Relaxed structures: AgP2VSe6

Sheets with different numbers of (001) layers were taken from layered AgP2VSe6, stacked as in the bulk. Each sheet stands free in vacuum, and its atoms and in-plane lattice relaxed.

AgP2VSe6 (C2), spin-polarized, relaxed in PBE+D3(BJ) (VASP):
{"group": "C2", "cell": {"a": 6.297, "b": 10.98, "c": 6.807, "beta": 107.25}, "sites": [["Ag", "2a", 0, 0.3323, 0], ["P", "4c", 0.0524, 0.0028, 0.1697], ["Se", "4c", 0.2208, 0.6631, 0.7412], ["Se", "4c", 0.223, 0.8257, 0.267], ["Se", "4c", 0.2411, 0.5214, 0.2562], ["V", "2a", 0, 0.6753, 0]]}

A sheet of AgP2VSe6 (C2), 1 layer, spin-polarized, relaxed in PBE+D3(BJ) (VASP):
10
Lattice="6.3367 0.0133 0 -3.126 5.4498 0 0 0 16.4709" pbc="T T F"
Se 0.907 1.963 6.514
Se 1.131 5.246 6.492
Se -1.837 3.713 6.556
P -3.081 5.449 7.132
Ag 3.141 1.802 8.235
V 0.14 3.702 8.235
P 0.022 0.039 9.339
Se -0.849 1.99 9.915
Se 1.973 3.777 9.979
Se -0.974 5.241 9.957

A sheet of AgP2VSe6 (C2), 2 layers, spin-polarized, relaxed in PBE+D3(BJ) (VASP):
20
Lattice="6.3306 0.0138 0 -3.1226 5.4438 0 0 0 22.9701" pbc="T T F"
Se 0.883 1.952 6.43
Se 1.112 5.265 6.487
Se -1.832 3.691 6.557
P -3.106 5.426 7.097
Ag 3.003 1.972 8.22
V 0.218 3.581 8.204
P 0.048 0.053 9.306
Se -0.929 5.276 9.839
Se -0.847 1.982 9.889
Se 1.957 3.802 9.989
Se 3.27 1.514 12.981
Se 0.282 0.013 13.081
Se -0.038 3.723 13.131
P -0.93 1.76 13.664
V 2.201 0.125 14.766
Ag 2.218 3.341 14.751
P -1.007 1.768 15.873
Se -1.862 3.744 16.413
Se 4.105 0.046 16.483
Se 1.13 1.521 16.541
